Relaxed structures: IrCuAl4

In IrCuAl4, one Cu atom in 4 was replaced by Ni, Zn or Ag. All runs used one cell of 24 atoms, in which the atoms and the lattice relaxed.

Ni substituting for Cu in IrCuAl4 (I422), 1 in 4, relaxed in PBE (GPAW):
{"group": "I422", "cell": {"a": 8.553, "c": 10.097}, "sites": [["Al", "16k", 0.086, 0.2444, 0.6197], ["Al", "16k", 0.0879, 0.25, 0.1255], ["Cu", "2a", 0, 0, 0], ["Cu", "4d", 0, 0.5, 0.25], ["Ir", "4c", 0, 0.5, 0], ["Ir", "4e", 0, 0, 0.2479], ["Ni", "2b", 0, 0, 0.5]]}

Zn substituting for Cu in IrCuAl4 (I422), 1 in 4, relaxed in PBE (GPAW):
{"group": "I422", "cell": {"a": 8.662, "c": 9.961}, "sites": [["Al", "16k", 0.0892, 0.2499, 0.125], ["Al", "16k", 0.0931, 0.2557, 0.63], ["Cu", "2a", 0, 0, 0], ["Cu", "4d", 0, 0.5, 0.25], ["Ir", "4c", 0, 0.5, 0], ["Ir", "4e", 0, 0, 0.2527], ["Zn", "2b", 0, 0, 0.5]]}

Ag substituting for Cu in IrCuAl4 (I422), 1 in 4, relaxed in PBE (GPAW):
{"group": "I422", "cell": {"a": 8.614, "c": 10.202}, "sites": [["Ag", "2b", 0, 0, 0.5], ["Al", "16k", 0.089, 0.255, 0.6338], ["Al", "16k", 0.0896, 0.2515, 0.124], ["Cu", "2a", 0, 0, 0], ["Cu", "4d", 0, 0.5, 0.25], ["Ir", "4c", 0, 0.5, 0], ["Ir", "4e", 0, 0, 0.2432]]}
